Relaxed structures: ScInN2

Biaxial strain was applied to ScInN2 in the (11-20) plane. Positive strain is tensile. Indices refer to the conventional cell of the ordered crystal (R-3m). On the cubic axes of the simpler crystal in which Sc and In aren't told apart, (11-20) is of the type {110}. The atoms and the rest of the lattice relaxed, so that the only stress is the imposed one.

ScInN2 (R-3m), +1% biaxial strain in the (11-20) plane, relaxed in PBEsol:
{"group": "C2/m", "cell": {"a": 5.683, "b": 3.231, "c": 5.568, "beta": 109.89}, "sites": [["In", "2a", 0, 0, 0], ["N", "4i", 0.2457, 0, 0.7367], ["Sc", "2d", 0, 0.5, 0.5]]}

ScInN2 (R-3m), +2% biaxial strain in the (11-20) plane, relaxed in PBEsol:
{"group": "C2/m", "cell": {"a": 5.739, "b": 3.215, "c": 5.623, "beta": 109.89}, "sites": [["In", "2a", 0, 0, 0], ["N", "4i", 0.2457, 0, 0.7367], ["Sc", "2d", 0, 0.5, 0.5]]}

ScInN2 (R-3m), +3% biaxial strain in the (11-20) plane, relaxed in PBEsol:
{"group": "C2/m", "cell": {"a": 5.795, "b": 3.2, "c": 5.678, "beta": 109.89}, "sites": [["In", "2a", 0, 0, 0], ["N", "4i", 0.2457, 0, 0.7367], ["Sc", "2d", 0, 0.5, 0.5]]}

ScInN2 (R-3m), +3% biaxial strain in the (11-20) plane, other dimensions held, relaxed in PBEsol:
{"group": "C2/m", "cell": {"a": 5.795, "b": 3.248, "c": 5.678, "beta": 109.89}, "sites": [["In", "2a", 0, 0, 0], ["N", "4i", 0.2456, 0, 0.7366], ["Sc", "2d", 0, 0.5, 0.5]]}
